Relaxed structures: GeSi2O6

In GeSi2O6, one Si atom in 8 was replaced by Al or Ag. All runs used one cell of 36 atoms, in which the atoms and the lattice relaxed.

Al substituting for Si in GeSi2O6 (C2), 1 in 8, spin-polarized, relaxed in PBE (VASP):
36
Lattice="-0.0085 5.0545 5.5882 -0.0738 -5.0692 5.6013 8.8602 0.0574 -0.0645" pbc="T T T"
O 3.958 -0.887 1.236
Si 6.791 1.257 1.814
Al 2.41 -1.38 1.883
O 6.932 -0.203 2.519
O 2.57 2.221 2.539
O 6.301 2.333 2.939
O 1.883 -0.28 3.134
Si 6.46 -1.271 3.663
Si 2.044 1.216 3.722
O 0.549 -3.448 4.312
O 5.013 -0.838 4.295
O 0.586 1.714 4.27
O 7.572 -1.301 4.867
O 7.51 3.766 4.873
O 3.065 -3.911 4.984
O 3.127 1.219 4.955
Ge 8.8 -2.361 5.533
Ge 8.794 2.757 5.509
Ge 4.406 -4.906 5.564
Ge 4.37 0.154 5.595
O 5.651 -3.823 6.171
O 5.607 1.209 6.242
O 1.192 3.725 6.196
O 1.186 -1.388 6.278
O 8.178 -3.38 6.821
O 8.175 1.702 6.769
O 3.728 -0.885 6.856
Si 6.745 1.255 7.417
Si 2.297 -1.372 7.479
O 6.953 -0.221 8.075
O 2.545 2.074 8.148
O 6.288 2.313 8.573
O 1.797 -0.379 8.682
Si 6.406 -1.264 9.206
Si 1.991 1.112 9.323
O 4.952 -0.763 9.754

Ag substituting for Si in GeSi2O6 (C2), 1 in 8, spin-polarized, relaxed in PBE (VASP) (doubtful):
36
Lattice="-0.2083 4.9049 5.7877 0.1649 -4.8804 5.7702 8.9104 -0.3311 -0.0364" pbc="T T T"
Si 6.771 0.755 1.888
Ag 2.285 -1.254 1.993
O 7.075 -0.587 2.738
O 2.289 2.121 2.755
O 6.259 1.897 2.933
O 3.213 -2.521 3.198
O 1.271 -0.343 3.43
Si 6.614 -1.617 3.904
Si 1.883 1.095 3.973
O 0.922 -3.269 4.502
O 5.223 -1.131 4.592
O 0.649 1.715 4.824
O 7.479 3.405 4.802
O 3.227 0.818 4.856
O 7.752 -1.692 5.067
O 3.436 -4.026 5.232
Ge 4.243 4.496 5.634
Ge 4.458 -0.06 5.74
Ge 8.721 2.601 5.728
Ge 0.124 -2.339 5.764
O 0.933 4.22 6.257
O 5.653 1.049 6.408
O 3.465 3.123 6.434
O 5.782 -4.372 6.544
O 1.245 -1.284 6.594
O 8.348 -3.725 6.95
O 3.826 -1.011 7.074
O 8.101 1.738 7.13
Si 6.721 1.034 7.657
Si 2.378 -1.314 7.769
O 7.034 -0.489 8.154
O 1.997 -0.138 8.839
O 6.171 1.842 8.969
Si 6.563 -1.502 9.347
Si 2.201 1.174 9.787
O 5.11 -1.032 9.93
